Relaxed structures: Ta2S5

Hydrostatic pressure was applied to Ta2S5. The atoms and the lattice relaxed at each pressure.

Ta2S5 (Cmmm), unstable to distortion according to a learned potential, relaxed in LDA (SIESTA):
{"group": "Cmmm", "cell": {"a": 4.794, "b": 14.367, "c": 4.672}, "sites": [["S", "2a", 0, 0, 0], ["S", "4i", 0, 0.3341, 0], ["S", "4j", 0, 0.1654, 0.5], ["Ta", "4i", 0, 0.1606, 0]]}

Ta2S5 (Cmmm), at 1.5 GPa, relaxed in r2SCAN (VASP):
{"group": "Cmmm", "cell": {"a": 4.867, "b": 14.658, "c": 4.725}, "sites": [["S", "2a", 0, 0, 0], ["S", "4i", 0, 0.3313, 0], ["S", "4j", 0, 0.1628, 0.5], ["Ta", "4i", 0, 0.1591, 0]]}

Ta2S5 (Cmmm), at 1.5 GPa, relaxed in PBEsol (GPAW):
{"group": "Cmmm", "cell": {"a": 4.835, "b": 14.401, "c": 4.709}, "sites": [["S", "2a", 0, 0, 0], ["S", "4i", 0, 0.3351, 0], ["S", "4j", 0, 0.1653, 0.5], ["Ta", "4i", 0, 0.1617, 0]]}

Ta2S5 (Cmmm), at 1.5 GPa, relaxed in LDA (SIESTA):
{"group": "Cmmm", "cell": {"a": 4.773, "b": 14.246, "c": 4.657}, "sites": [["S", "2a", 0, 0, 0], ["S", "4i", 0, 0.3358, 0], ["S", "4j", 0, 0.1662, 0.5], ["Ta", "4i", 0, 0.1613, 0]]}

Ta2S5 (Cmmm), at 3 GPa, relaxed in r2SCAN (VASP):
{"group": "Cmmm", "cell": {"a": 4.847, "b": 14.507, "c": 4.709}, "sites": [["S", "2a", 0, 0, 0], ["S", "4i", 0, 0.3333, 0], ["S", "4j", 0, 0.1635, 0.5], ["Ta", "4i", 0, 0.1601, 0]]}

Ta2S5 (Cmmm), at 3 GPa, relaxed in PBEsol (GPAW):
{"group": "Cmmm", "cell": {"a": 4.813, "b": 14.268, "c": 4.692}, "sites": [["S", "2a", 0, 0, 0], ["S", "4i", 0, 0.337, 0], ["S", "4j", 0, 0.1661, 0.5], ["Ta", "4i", 0, 0.1625, 0]]}

Ta2S5 (Cmmm), at 3 GPa, relaxed in LDA (SIESTA):
{"group": "Cmmm", "cell": {"a": 4.754, "b": 14.134, "c": 4.642}, "sites": [["S", "2a", 0, 0, 0], ["S", "4i", 0, 0.3373, 0], ["S", "4j", 0, 0.167, 0.5], ["Ta", "4i", 0, 0.162, 0]]}

Ta2S5 (Cmmm), at 4.5 GPa, relaxed in r2SCAN (VASP):
{"group": "Cmmm", "cell": {"a": 4.827, "b": 14.37, "c": 4.694}, "sites": [["S", "2a", 0, 0, 0], ["S", "4i", 0, 0.3352, 0], ["S", "4j", 0, 0.1641, 0.5], ["Ta", "4i", 0, 0.161, 0]]}

Ta2S5 (Cmmm), at 4.5 GPa, relaxed in PBEsol (GPAW):
{"group": "Cmmm", "cell": {"a": 4.792, "b": 14.144, "c": 4.676}, "sites": [["S", "2a", 0, 0, 0], ["S", "4i", 0, 0.3388, 0], ["S", "4j", 0, 0.1669, 0.5], ["Ta", "4i", 0, 0.1633, 0]]}

Ta2S5 (Cmmm), at 4.5 GPa, relaxed in LDA (SIESTA):
{"group": "Cmmm", "cell": {"a": 4.736, "b": 14.024, "c": 4.628}, "sites": [["S", "2a", 0, 0, 0], ["S", "4i", 0, 0.3389, 0], ["S", "4j", 0, 0.1677, 0.5], ["Ta", "4i", 0, 0.1627, 0]]}
